Monoclinic Ta4VCN4 from first principles

The starting structure is that of TaN (P-6m2), with 1/5 of the N replaced by C and 1/5 of the Ta replaced by V in one ordered arrangement.

How was it computed?
The geometry is from r2SCAN (VASP, 520 eV cutoff) under symmetry constraints. Values from PBE (Quantum ESPRESSO) and the machine-learned potential PET-MAD-S 1.6 follow a separate relaxation.

Computing times, on virtual CPUs of a shared server
Method | k-points | One run
r2SCAN (VASP) | 10×5×10 | not given
r2SCAN (GPAW) | 10×5×10 | 32 min on 8 CPUs
PBE (Quantum ESPRESSO) | 10×5×10 | not given
PET-MAD-S 1.6 | n/a | under 1 s on 1 CPU
One run is the wall time to compute the 10-atom cell from scratch, at fixed geometry with those k-points, plus any analysis of its bands, orbitals and charges, which differs between methods.

The density of states is a broadened average over interpolated bands, and can be 20% or more from the value at the Fermi level itself. The formation energy's elemental references include diamond-cubic C. The k-mesh alone can make changes of about 3% in the density of states, so its trend here is hardly resolved.

What does the calculation predict?
Property | Method and value
Formation energy (eV/atom) | r2SCAN gives −1.130, PBE gives −0.968, PET-MAD-S 1.6 gives −1.197
Volume per atom (Å³) | r2SCAN gives 10.55, PBE gives 10.64, PET-MAD-S 1.6 gives 10.53
Bulk modulus (GPa) | PET-MAD-S 1.6 gives 284
Density of states at E_F (states/eV per atom) | r2SCAN gives 0.39, PBE gives 0.40

It has no band gap in r2SCAN, and the states at the Fermi level are mainly Ta d and V d.

What is known of its stability?
At 0 K, PET-MAD-S 1.6 finds no imaginary vibration in a supercell of 20 atoms.

Where are the atoms?
data_Ta4VCN4
_symmetry_space_group_name_H-M 'Cm'
_symmetry_Int_Tables_number 8
_cell_length_a 12.413
_cell_length_b 2.935
_cell_length_c 5.817
_cell_angle_alpha 90
_cell_angle_beta 95.26
_cell_angle_gamma 90
loop_
_atom_site_label
_atom_site_fract_x
_atom_site_fract_y
_atom_site_fract_z
C1 0.7352 0 0.9354
N1 0.5301 0 0.1353
N2 0.1325 0 0.5304
N3 0.3359 0 0.3307
N4 0.9333 0 0.7338
V1 0.8997 0 0.1031
Ta1 0.4984 0 0.4923
Ta2 0.0983 0 0.9019
Ta3 0.7026 0 0.2967
Ta4 0.3006 0 0.707